Trigonal AuAlSTe from first principles

The starting structure is that of ZnTe (F-43m), with half of the Te replaced by S and Zn replaced by equal parts of Au and Al in one ordered arrangement.

Method
GPAW relaxed the cell in PBE+D3(BJ), with GPAW's PBE PAW data sets, plane waves to 550 eV, Gaussian smearing of 0.1 eV, D3(BJ) dispersion.

Computing times, on virtual CPUs of a shared server
Method | k-points | One run
PBE+D3(BJ) (GPAW) | 11×11×11 | 3.6 min on 6 CPUs
r2SCAN+rVV10 (VASP) | 11×11×11 | not given
One run is the wall time to compute the 4-atom cell from scratch, at fixed geometry with those k-points, plus any analysis of its bands, orbitals and charges, which differs between methods.

A machine-learned potential finds that this structure, once disturbed, distorts and gains at least 62 meV per atom. The formation energy's elemental references include the S8 molecule.

Properties
Property | PBE+D3(BJ)
Formation energy (eV/atom) | −0.321
Volume per atom (Å³) | 25.39

It has no band gap in PBE+D3(BJ).

Structure
The crystal is trigonal (R3m). Its primitive cell in POSCAR format:
AuAlSTe
1.0
-2.1044 3.6449 0
2.1044 3.6449 0
-2.1044 -1.215 -6.6206
Al S Te Au
1 1 1 1
Direct
0.2694 0.4612 0.1919
0.3803 0.2394 0.859
0.877 0.2459 0.3689
0.7233 0.5535 0.8302

Al has 1 S at 2.20 and 3 Te at 2.70 Å.